Relaxed structures: NaCuO

A uniaxial stress strained NaCuO along [100]. Positive strain is tensile. The atoms and the rest of the lattice relaxed, so that the only stress is the imposed one.

NaCuO (I4/mmm), -3% uniaxial strain along [100], relaxed in PBE (VASP):
{"group": "Immm", "cell": {"a": 4.767, "b": 8.636, "c": 9.028}, "sites": [["Cu", "8l", 0, 0.3509, 0.3509], ["Na", "4g", 0, 0.3239, 0], ["Na", "4i", 0, 0, 0.3268], ["O", "4h", 0, 0.2048, 0.5], ["O", "4j", 0, 0.5, 0.2041]]}

NaCuO (I4/mmm), -1.5% uniaxial strain along [100], relaxed in PBE (VASP):
{"group": "Immm", "cell": {"a": 4.757, "b": 8.769, "c": 8.964}, "sites": [["Cu", "8l", 0, 0.3513, 0.3514], ["Na", "4g", 0, 0.3251, 0], ["Na", "4i", 0, 0, 0.3265], ["O", "4h", 0, 0.2053, 0.5], ["O", "4j", 0, 0.5, 0.2051]]}

NaCuO (I4/mmm), +1.5% uniaxial strain along [100], relaxed in PBE (VASP):
{"group": "Immm", "cell": {"a": 4.735, "b": 8.845, "c": 9.036}, "sites": [["Cu", "8l", 0, 0.3521, 0.3523], ["Na", "4g", 0, 0.3258, 0], ["Na", "4i", 0, 0, 0.3272], ["O", "4h", 0, 0.2069, 0.5], ["O", "4j", 0, 0.5, 0.2069]]}

NaCuO (I4/mmm), +3% uniaxial strain along [100], relaxed in PBE (VASP):
{"group": "Immm", "cell": {"a": 4.723, "b": 8.791, "c": 9.17}, "sites": [["Cu", "8l", 0, 0.3524, 0.3527], ["Na", "4g", 0, 0.3252, 0], ["Na", "4i", 0, 0, 0.3281], ["O", "4h", 0, 0.2078, 0.5], ["O", "4j", 0, 0.5, 0.2079]]}

NaCuO (I4/mmm), +3% uniaxial strain along [100], other dimensions held, relaxed in PBE (VASP):
{"group": "Immm", "cell": {"a": 4.746, "b": 8.903, "c": 9.17}, "sites": [["Cu", "8l", 0, 0.3531, 0.3535], ["Na", "4g", 0, 0.3258, 0], ["Na", "4i", 0, 0, 0.3279], ["O", "4h", 0, 0.2089, 0.5], ["O", "4j", 0, 0.5, 0.2092]]}
